Relaxed structures: RbInW2O8

In RbInW2O8, every Rb atom was replaced by Na, K or Cs. Each began in the structure of RbInW2O8, and the atoms and the lattice relaxed within its symmetry.

NaInW2O8 (P-3m1), relaxed in PBEsol:
{"group": "P-3m1", "cell": {"a": 5.83, "c": 6.543}, "sites": [["In", "1b", 0, 0, 0.5], ["Na", "1a", 0, 0, 0], ["O", "2d", "1/3", "2/3", 0.9477], ["O", "6i", 0.1639, 0.3278, 0.2955], ["W", "2d", "1/3", "2/3", 0.2129]]}

CsInW2O8 (P-3m1), relaxed in PBEsol:
{"group": "P-3m1", "cell": {"a": 5.895, "c": 8.082}, "sites": [["Cs", "1a", 0, 0, 0], ["In", "1b", 0, 0, 0.5], ["O", "2d", "1/3", "2/3", 0.0585], ["O", "6i", 0.1664, 0.3327, 0.3413], ["W", "2d", "1/3", "2/3", 0.2739]]}

KInW2O8 (P-3m1), held on the lattice of RbInW2O8, relaxed in r2SCAN:
{"group": "P-3m1", "cell": {"a": 5.875, "c": 7.579}, "sites": [["In", "1b", 0, 0, 0.5], ["K", "1a", 0, 0, 0], ["O", "2d", "1/3", "2/3", 0.0248], ["O", "6i", 0.166, 0.332, 0.3272], ["W", "2d", "1/3", "2/3", 0.254]]}

KInW2O8 (P-3m1), held on the lattice of RbInW2O8, relaxed in PBEsol:
{"group": "P-3m1", "cell": {"a": 5.875, "c": 7.603}, "sites": [["In", "1b", 0, 0, 0.5], ["K", "1a", 0, 0, 0], ["O", "2d", "1/3", "2/3", 0.0266], ["O", "6i", 0.1656, 0.3312, 0.3275], ["W", "2d", "1/3", "2/3", 0.2554]]}
